Zr6In4AlGa (I4/mmm)

Zr6In4AlGa was derived from Zr3In2Al (P4/mmm) by replacing 50% of the Al by Ga in an ordered pattern.

Our DFT code relaxed the cell in r2SCAN, with our DFT code's soft PAW datasets, plane waves to 500 eV, Gaussian smearing of 0.1 eV. A copy was also relaxed with the hybrid HSE06 (our DFT code), PBEsol (our DFT code) and the machine-learned potential PET-OMAD-S.

Computing times, on virtual CPUs of a shared AMD EPYC server
Method | k-points | One run
r2SCAN (our DFT code) | 7×7×7 | 94 s on 1 CPU
PBEsol (our DFT code) | 7×7×7 | 50 s on 1 CPU
r2SCAN+SOC (our DFT code) | 7×7×7 | 1.8 min on 2 CPUs
TM (VASP) | 7×7×7 | not given
HSE06 (our DFT code) | 7×7×7 | 92 s on 16 CPUs
HISS (our DFT code) | 7×7×7 | 75 s on 16 CPUs
PET-OMAD-S | n/a | under 1 s on 1 CPU
One run is the wall time to compute the 12-atom cell from scratch, at fixed geometry with those k-points, plus any analysis of its bands, orbitals and charges, which differs between methods.

HSE06 tends to make a metal's bands too wide and its moments too large, so a GGA is often nearer to measurement. The density of states is a broadened average over interpolated bands, and can be 20% or more from the value at the Fermi level itself.

Property | r2SCAN | HSE06 | PBEsol | PET-OMAD-S
Formation energy (eV/atom) | −0.472 | −0.460 | −0.434 | −0.437
Volume per atom (Å³) | 20.94 | 20.86 | 20.32 | 20.26
Bulk modulus (GPa) | 103 | 104 | 106 | 102
Density of states within 0.4 eV of E_F (states/eV per atom) | 0.62 | 0.52 | 0.68 | n/a
Shear modulus (GPa) | 55 | 60 | 50 | 50
Debye temperature from elasticity (K) | 331 | 345 | 315 | 314

It has no band gap in r2SCAN, and the states at the Fermi level are mainly Zr d. It has none in HSE06 or HISS either.

At 0 K, PBEsol finds no imaginary vibration at the zone centre. Its r2SCAN energy of mixing from Zr3In2Al and Zr3In2Ga in the P4/mmm structure is +3 meV/atom.

The crystal is tetragonal, I4/mmm (No. 139), with a = 4.398 Å, c = 25.981 Å. Its sites are Ga 2b (0, 0, 1/2); Al 2a (0, 0, 0); Zr 4d (0, 1/2, 1/4), 8g (0, 1/2, 0.0757); In 4e (0, 0, 0.3364), 4e (0, 0, 0.1636).